Relaxed structures: MgCd4ZnTe6

In MgCd4ZnTe6, one Cd atom in 12 (site 3 of 4) was replaced by Ga, Ag or Tl. All runs used one cell of 36 atoms, in which the atoms and the lattice relaxed.

MgCd4ZnTe6 (P3m1), relaxed in r2SCAN+D3(BJ)-ATM:
{"group": "P3m1", "cell": {"a": 4.54, "c": 22.457}, "sites": [["Cd", "1b", "1/3", "2/3", 0.1624], ["Cd", "1b", "1/3", "2/3", 0.8394], ["Cd", "1c", "2/3", "1/3", 0.333], ["Cd", "1c", "2/3", "1/3", 0.6689], ["Mg", "1b", "1/3", "2/3", 0.4994], ["Te", "1b", "1/3", "2/3", 0.2879], ["Te", "1b", "1/3", "2/3", 0.6235], ["Te", "1b", "1/3", "2/3", 0.9654], ["Te", "1c", "2/3", "1/3", 0.1175], ["Te", "1c", "2/3", "1/3", 0.4586], ["Te", "1c", "2/3", "1/3", 0.7944], ["Zn", "1c", "2/3", "1/3", 0.9995]]}

Ga substituting for Cd (site 3 of 4) in MgCd4ZnTe6 (P3m1), 1 in 12, relaxed in r2SCAN:
{"group": "P31m", "cell": {"a": 7.904, "c": 22.525}, "sites": [["Cd", "1a", 0, 0, 0.3323], ["Cd", "2b", "1/3", "2/3", 0.3331], ["Cd", "2b", "1/3", "2/3", 0.6699], ["Cd", "3c", 0, 0.331, 0.8396], ["Cd", "3c", 0, 0.3338, 0.1621], ["Ga", "1a", 0, 0, 0.6668], ["Mg", "3c", 0, 0.3328, 0.4995], ["Te", "1a", 0, 0, 0.1178], ["Te", "1a", 0, 0, 0.4587], ["Te", "1a", 0, 0, 0.7903], ["Te", "2b", "1/3", "2/3", 0.1172], ["Te", "2b", "1/3", "2/3", 0.4595], ["Te", "2b", "1/3", "2/3", 0.7949], ["Te", "3c", 0, 0.3288, 0.6247], ["Te", "3c", 0, 0.3326, 0.9652], ["Te", "3c", 0, 0.3338, 0.2882], ["Zn", "1a", 0, 0, 0.9994], ["Zn", "2b", "1/3", "2/3", 0.9988]]}

Ga substituting for Cd (site 3 of 4) in MgCd4ZnTe6 (P3m1), 1 in 12, relaxed in PBEsol:
{"group": "P31m", "cell": {"a": 7.84, "c": 22.284}, "sites": [["Cd", "1a", 0, 0, 0.6689], ["Cd", "2b", "1/3", "2/3", 0.3293], ["Cd", "2b", "1/3", "2/3", 0.6675], ["Cd", "3c", 0, 0.6659, 0.8384], ["Cd", "3c", 0, 0.6689, 0.16], ["Ga", "1a", 0, 0, 0.3326], ["Mg", "3c", 0, 0.6677, 0.5005], ["Te", "1a", 0, 0, 0.2096], ["Te", "1a", 0, 0, 0.5423], ["Te", "1a", 0, 0, 0.8821], ["Te", "2b", "1/3", "2/3", 0.2043], ["Te", "2b", "1/3", "2/3", 0.541], ["Te", "2b", "1/3", "2/3", 0.8831], ["Te", "3c", 0, 0.6658, 0.7121], ["Te", "3c", 0, 0.6678, 0.0344], ["Te", "3c", 0, 0.6718, 0.3741], ["Zn", "1a", 0, 0, 0.001], ["Zn", "2b", "1/3", "2/3", 0.0022]]}

Ag substituting for Cd (site 3 of 4) in MgCd4ZnTe6 (P3m1), 1 in 12, spin-polarized, relaxed in r2SCAN:
{"group": "P31m", "cell": {"a": 7.868, "c": 22.599}, "sites": [["Ag", "1a", 0, 0, 0.6689], ["Cd", "1a", 0, 0, 0.3339], ["Cd", "2b", "1/3", "2/3", 0.3335], ["Cd", "2b", "1/3", "2/3", 0.6682], ["Cd", "3c", 0, 0.329, 0.8389], ["Cd", "3c", 0, 0.3332, 0.1627], ["Mg", "3c", 0, 0.3338, 0.5006], ["Te", "1a", 0, 0, 0.1173], ["Te", "1a", 0, 0, 0.4588], ["Te", "1a", 0, 0, 0.7917], ["Te", "2b", "1/3", "2/3", 0.1173], ["Te", "2b", "1/3", "2/3", 0.4586], ["Te", "2b", "1/3", "2/3", 0.7939], ["Te", "3c", 0, 0.3275, 0.6243], ["Te", "3c", 0, 0.3331, 0.2878], ["Te", "3c", 0, 0.3335, 0.965], ["Zn", "1a", 0, 0, 0.9994], ["Zn", "2b", "1/3", "2/3", 0.9995]]}

Ag substituting for Cd (site 3 of 4) in MgCd4ZnTe6 (P3m1), 1 in 12, spin-polarized, relaxed in PBEsol:
{"group": "P31m", "cell": {"a": 7.802, "c": 22.343}, "sites": [["Ag", "1a", 0, 0, 0.3309], ["Cd", "1a", 0, 0, 0.6665], ["Cd", "2b", "1/3", "2/3", 0.3319], ["Cd", "2b", "1/3", "2/3", 0.6668], ["Cd", "3c", 0, 0.6667, 0.8375], ["Cd", "3c", 0, 0.6709, 0.1615], ["Mg", "3c", 0, 0.6662, 0.4985], ["Te", "1a", 0, 0, 0.2085], ["Te", "1a", 0, 0, 0.5417], ["Te", "1a", 0, 0, 0.8827], ["Te", "2b", "1/3", "2/3", 0.2058], ["Te", "2b", "1/3", "2/3", 0.5419], ["Te", "2b", "1/3", "2/3", 0.8827], ["Te", "3c", 0, 0.6666, 0.0352], ["Te", "3c", 0, 0.6668, 0.7123], ["Te", "3c", 0, 0.6738, 0.3741], ["Zn", "1a", 0, 0, 0.0012], ["Zn", "2b", "1/3", "2/3", 0.0012]]}

Tl substituting for Cd (site 3 of 4) in MgCd4ZnTe6 (P3m1), 1 in 12, spin-polarized, relaxed in r2SCAN:
{"group": "P31m", "cell": {"a": 7.933, "c": 22.689}, "sites": [["Cd", "1a", 0, 0, 0.3339], ["Cd", "2b", "1/3", "2/3", 0.3302], ["Cd", "2b", "1/3", "2/3", 0.6707], ["Cd", "3c", 0, 0.3319, 0.1624], ["Cd", "3c", 0, 0.3369, 0.842], ["Mg", "3c", 0, 0.3374, 0.4964], ["Te", "1a", 0, 0, 0.1173], ["Te", "1a", 0, 0, 0.4594], ["Te", "1a", 0, 0, 0.8023], ["Te", "2b", "1/3", "2/3", 0.119], ["Te", "2b", "1/3", "2/3", 0.4552], ["Te", "2b", "1/3", "2/3", 0.7954], ["Te", "3c", 0, 0.3312, 0.2874], ["Te", "3c", 0, 0.3352, 0.9672], ["Te", "3c", 0, 0.355, 0.6198], ["Tl", "1a", 0, 0, 0.6676], ["Zn", "1a", 0, 0, 0.9998], ["Zn", "2b", "1/3", "2/3", 0.0018]]}

Tl substituting for Cd (site 3 of 4) in MgCd4ZnTe6 (P3m1), 1 in 12, spin-polarized, relaxed in PBEsol:
{"group": "P31m", "cell": {"a": 7.86, "c": 22.476}, "sites": [["Cd", "1a", 0, 0, 0.3333], ["Cd", "2b", "1/3", "2/3", 0.3296], ["Cd", "2b", "1/3", "2/3", 0.6717], ["Cd", "3c", 0, 0.3318, 0.1621], ["Cd", "3c", 0, 0.3363, 0.8422], ["Mg", "3c", 0, 0.3374, 0.4965], ["Te", "1a", 0, 0, 0.1172], ["Te", "1a", 0, 0, 0.4586], ["Te", "1a", 0, 0, 0.8017], ["Te", "2b", "1/3", "2/3", 0.1189], ["Te", "2b", "1/3", "2/3", 0.4544], ["Te", "2b", "1/3", "2/3", 0.7962], ["Te", "3c", 0, 0.3312, 0.2871], ["Te", "3c", 0, 0.3349, 0.9673], ["Te", "3c", 0, 0.3549, 0.6207], ["Tl", "1a", 0, 0, 0.6676], ["Zn", "1a", 0, 0, 0.9994], ["Zn", "2b", "1/3", "2/3", 0.0014]]}

Tl substituting for Cd (site 3 of 4) in MgCd4ZnTe6 (P3m1), 1 in 12, spin-polarized, relaxed in r2SCAN+D3(BJ)-ATM:
{"group": "P31m", "cell": {"a": 7.89, "c": 22.596}, "sites": [["Cd", "1a", 0, 0, 0.3342], ["Cd", "2b", "1/3", "2/3", 0.3302], ["Cd", "2b", "1/3", "2/3", 0.6709], ["Cd", "3c", 0, 0.3317, 0.1624], ["Cd", "3c", 0, 0.3369, 0.8422], ["Mg", "3c", 0, 0.3375, 0.4964], ["Te", "1a", 0, 0, 0.1171], ["Te", "1a", 0, 0, 0.4595], ["Te", "1a", 0, 0, 0.8021], ["Te", "2b", "1/3", "2/3", 0.1189], ["Te", "2b", "1/3", "2/3", 0.4551], ["Te", "2b", "1/3", "2/3", 0.7954], ["Te", "3c", 0, 0.331, 0.2873], ["Te", "3c", 0, 0.3352, 0.9673], ["Te", "3c", 0, 0.3548, 0.6197], ["Tl", "1a", 0, 0, 0.6676], ["Zn", "1a", 0, 0, 0.9996], ["Zn", "2b", "1/3", "2/3", 0.0017]]}
